Cubic Cu3Sb2 from first principles

Cu3Sb2 was built from Zn3P2 (Pn-3m) by replacing P by Sb, then replacing Zn by Cu.

We optimised the atoms and lattice with plane-wave PBEsol in VASP, keeping the symmetry. For comparison we relaxed it with the machine-learned potential PET-OMat-S.

Computing times, on virtual CPUs of a shared server
Method | k-points | One run
PBEsol (VASP) | 5×5×5 | 79 s on 1 CPU
r2SCAN (VASP) | 5×5×5 | 8.7 min on 1 CPU
PET-OMat-S | n/a | under 1 s on 1 CPU
One run is the wall time to compute the 10-atom cell from scratch, at fixed geometry with those k-points, plus any analysis of its bands, orbitals and charges, which differs between methods.

A machine-learned potential finds that this structure, once disturbed, distorts and gains at least 114 meV per atom. The density of states is a broadened average over interpolated bands, and can be 20% or more from the value at the Fermi level itself. PBEsol: This metal's shear constants change too much with the k-mesh or smearing to give.

The crystal is cubic, Pn-3m (No. 224, origin choice 1), with a = 5.895 Å. Its sites are Sb 4b (1/4, 1/4, 1/4); Cu 6d (0, 0, 1/2).

At 0 K, PBEsol finds it unstable, with imaginary vibration at the zone centre (down to 46i cm⁻¹). In PBEsol it is unstable against its elements.

Formation energy (eV/atom): PBEsol gives 0.285, PET-OMat-S gives 0.239
Volume per atom (Å³): PBEsol gives 20.49, PET-OMat-S gives 21.14
Bulk modulus (GPa): PBEsol gives 80
Density of states at E_F (states/eV per atom): PBEsol gives 0.58
Highest phonon at Γ (cm⁻¹): PBEsol gives 217, PET-OMat-S gives 207

It has no band gap in PBEsol, and the states at the Fermi level are mainly Cu d and Sb p. Local-orbital PBE in the program SIESTA disagrees on the formation energy, giving 0.407 eV/atom.